Relaxed structures: PbSnS2

Sheets with different numbers of (001) layers were taken from layered PbSnS2, stacked as in the bulk. Indices refer to the conventional cell of the ordered crystal (P21/m). Each sheet stands free in vacuum, and its atoms and in-plane lattice relaxed.

PbSnS2 (P21/m), relaxed in rev-vdW-DF2 (VASP):
{"group": "P2_1/m", "cell": {"a": 4.248, "b": 4.13, "c": 11.793, "beta": 97.63}, "sites": [["Pb", "2e", 0.218, 0.25, 0.8694], ["S", "2e", 0.0936, 0.25, 0.6334], ["S", "2e", 0.2986, 0.25, 0.149], ["Sn", "2e", 0.3248, 0.25, 0.3818]]}

A sheet of PbSnS2 (P21/m), 1 layer, relaxed in rev-vdW-DF2 (VASP):
4
Lattice="4.1411 0 0 0 4.2092 0 0 0 15.9511" pbc="T T F"
Pb 2.071 1.883 6.527
S 0 3.886 6.823
S 2.071 1.733 9.187
Sn 0 4.095 9.416

A sheet of PbSnS2 (P21/m), 2 layers, relaxed in rev-vdW-DF2 (VASP):
8
Lattice="4.1242 0 0 0 4.2393 0 0 0 21.6233" pbc="T T F"
Pb 2.062 1.827 6.512
S 0 3.81 6.804
S 2.062 1.624 9.189
Sn 0 4.078 9.427
Sn 2.062 3.225 12.196
S 0 1.44 12.434
S 2.062 3.494 14.82
Pb 0 1.237 15.111

A sheet of PbSnS2 (P21/m), 3 layers, relaxed in rev-vdW-DF2 (VASP):
12
Lattice="4.1296 0 0 0 4.2514 0 0 0 27.6088" pbc="T T F"
Pb 2.065 2.105 6.549
S 0 4.083 6.835
S 2.065 1.886 9.227
Sn 0 0.105 9.461
Sn 2.065 3.437 12.22
S 0 1.678 12.451
S 2.065 3.732 14.868
Pb 0 1.389 15.157
Pb 2.065 2.449 18.116
S 0 0.13 18.386
S 2.065 2.197 20.807
Sn 0 0.385 21.002
